Relaxed structures: MgZn2S2Te

A uniaxial stress strained MgZn2S2Te along [100]. Positive strain is tensile. Indices refer to the conventional cell of the ordered crystal (Imm2). On the tetragonal axes of the simpler crystal in which Mg and Zn aren't told apart, [100] is of the type <100>. The atoms and the rest of the lattice relaxed, so that the only stress is the imposed one.

MgZn2S2Te (Imm2), -0.8% uniaxial strain along [100], relaxed in r2SCAN (VASP):
{"group": "Imm2", "cell": {"a": 4.0, "b": 4.082, "c": 17.217}, "sites": [["Mg", "2a", 0, 0, 0.9832], ["S", "2b", 0, 0.5, 0.2587], ["S", "2b", 0, 0.5, 0.9041], ["Te", "2b", 0, 0.5, 0.5908], ["Zn", "2a", 0, 0, 0.3296], ["Zn", "2a", 0, 0, 0.6836]]}

MgZn2S2Te (Imm2), -0.8% uniaxial strain along [100], relaxed in PBEsol (VASP):
{"group": "Imm2", "cell": {"a": 3.971, "b": 4.063, "c": 17.179}, "sites": [["Mg", "2a", 0, 0, 0.9832], ["S", "2b", 0, 0.5, 0.2586], ["S", "2b", 0, 0.5, 0.9033], ["Te", "2b", 0, 0.5, 0.5916], ["Zn", "2a", 0, 0, 0.3292], ["Zn", "2a", 0, 0, 0.684]]}

MgZn2S2Te (Imm2), -1.6% uniaxial strain along [100], relaxed in r2SCAN (VASP):
{"group": "Imm2", "cell": {"a": 3.968, "b": 4.082, "c": 17.292}, "sites": [["Mg", "2b", 0, 0.5, 0.9831], ["S", "2a", 0, 0, 0.2588], ["S", "2a", 0, 0, 0.9044], ["Te", "2a", 0, 0, 0.591], ["Zn", "2b", 0, 0.5, 0.3294], ["Zn", "2b", 0, 0.5, 0.6833]]}

MgZn2S2Te (Imm2), -1.6% uniaxial strain along [100], relaxed in PBEsol (VASP):
{"group": "Imm2", "cell": {"a": 3.939, "b": 4.062, "c": 17.264}, "sites": [["Mg", "2a", 0, 0, 0.9831], ["S", "2b", 0, 0.5, 0.2587], ["S", "2b", 0, 0.5, 0.9037], ["Te", "2b", 0, 0.5, 0.5918], ["Zn", "2a", 0, 0, 0.329], ["Zn", "2a", 0, 0, 0.6837]]}

MgZn2S2Te (Imm2), -2.4% uniaxial strain along [100], relaxed in r2SCAN (VASP):
{"group": "Imm2", "cell": {"a": 3.936, "b": 4.081, "c": 17.374}, "sites": [["Mg", "2b", 0, 0.5, 0.9831], ["S", "2a", 0, 0, 0.2589], ["S", "2a", 0, 0, 0.9047], ["Te", "2a", 0, 0, 0.5911], ["Zn", "2b", 0, 0.5, 0.3292], ["Zn", "2b", 0, 0.5, 0.6829]]}

MgZn2S2Te (Imm2), -2.4% uniaxial strain along [100], relaxed in PBEsol (VASP):
{"group": "Imm2", "cell": {"a": 3.907, "b": 4.061, "c": 17.348}, "sites": [["Mg", "2a", 0, 0, 0.983], ["S", "2b", 0, 0.5, 0.2588], ["S", "2b", 0, 0.5, 0.904], ["Te", "2b", 0, 0.5, 0.592], ["Zn", "2a", 0, 0, 0.3288], ["Zn", "2a", 0, 0, 0.6833]]}

MgZn2S2Te (Imm2), -2.4% uniaxial strain along [100], other dimensions held, relaxed in r2SCAN (VASP):
{"group": "Imm2", "cell": {"a": 3.936, "b": 4.083, "c": 17.136}, "sites": [["Mg", "2b", 0, 0.5, 0.9827], ["S", "2a", 0, 0, 0.2591], ["S", "2a", 0, 0, 0.9047], ["Te", "2a", 0, 0, 0.5912], ["Zn", "2b", 0, 0.5, 0.3292], ["Zn", "2b", 0, 0.5, 0.6832]]}

MgZn2S2Te (Imm2), -2.4% uniaxial strain along [100], other dimensions held, relaxed in PBEsol (VASP):
{"group": "Imm2", "cell": {"a": 3.907, "b": 4.064, "c": 17.093}, "sites": [["Mg", "2a", 0, 0, 0.9826], ["S", "2b", 0, 0.5, 0.2591], ["S", "2b", 0, 0.5, 0.904], ["Te", "2b", 0, 0.5, 0.592], ["Zn", "2a", 0, 0, 0.3288], ["Zn", "2a", 0, 0, 0.6836]]}
